Trigonal ZnIn4P4S from first principles

The starting structure is a calculated one, made by putting other elements into a structure from the Materials Project or the Crystallography Open Database and relaxing it with the learned potential PET-OMat.

The geometry is from r2SCAN (VASP, 450 eV cutoff) under symmetry constraints. Single-point runs followed with the hybrid HSE06 (VASP) and PBEsol+U (VASP; U = 7.5 eV on Zn d). Values from PBEsol (Quantum ESPRESSO) follow a separate relaxation.

Computing times, on virtual CPUs of a shared Intel Xeon server
Method | k-points | One run
r2SCAN (VASP) | 7×7×7 | not given
PBEsol (Quantum ESPRESSO) | 7×7×7 | 7.1 min on 8 CPUs
PBEsol+U (VASP) | 7×7×7 | not given
SCAN+rVV10 (VASP) | 7×7×7 | not given
HSE06 (VASP) | 4×4×4 | not given
HSE12s (VASP) | 4×4×4 | not given
One run is the wall time to compute the 10-atom cell from scratch, at fixed geometry with those k-points, plus any analysis of its bands, orbitals and charges, which differs between methods.

The formation energy's elemental references include orthorhombic P and the S8 molecule.

The crystal is trigonal (R3m). Its primitive cell in extended XYZ format, in Å:
10
Lattice="2.0636 3.5743 0 -2.0636 3.5743 0 0 -2.3829 16.7267" pbc="T T T"
P 0 4.766 14.417
P 0 4.766 4.13
P 0 2.383 10.993
P 0 0 7.562
S 0 2.383 0.772
Zn 0 0 0.004
In 0 4.766 6.703
In 0 2.383 13.563
In 0 2.383 3.286
In 0 0 10.135

Zn has 1 P at 2.31 and 3 S at 2.50 Å.

At 0 K, PBEsol in the program VASP finds no imaginary vibration at the zone centre.

Property | r2SCAN | HSE06 | PBEsol | PBEsol+U
Band gap (eV) | 0.99 | 1.38 | 0.50 | 0.52
Formation energy (eV/atom) | −0.456 | n/a | −0.296 | n/a
Volume per atom (Å³) | 24.68 | n/a | 24.25 | n/a
Harmonic-mean electron mass (m_e) | 0.098 | n/a | n/a | 0.062
Harmonic-mean hole mass (m_e) | 0.23 | n/a | n/a | 0.16

In r2SCAN the gap is direct; the valence edge is mainly P p; the conduction edge is mainly P s and In s.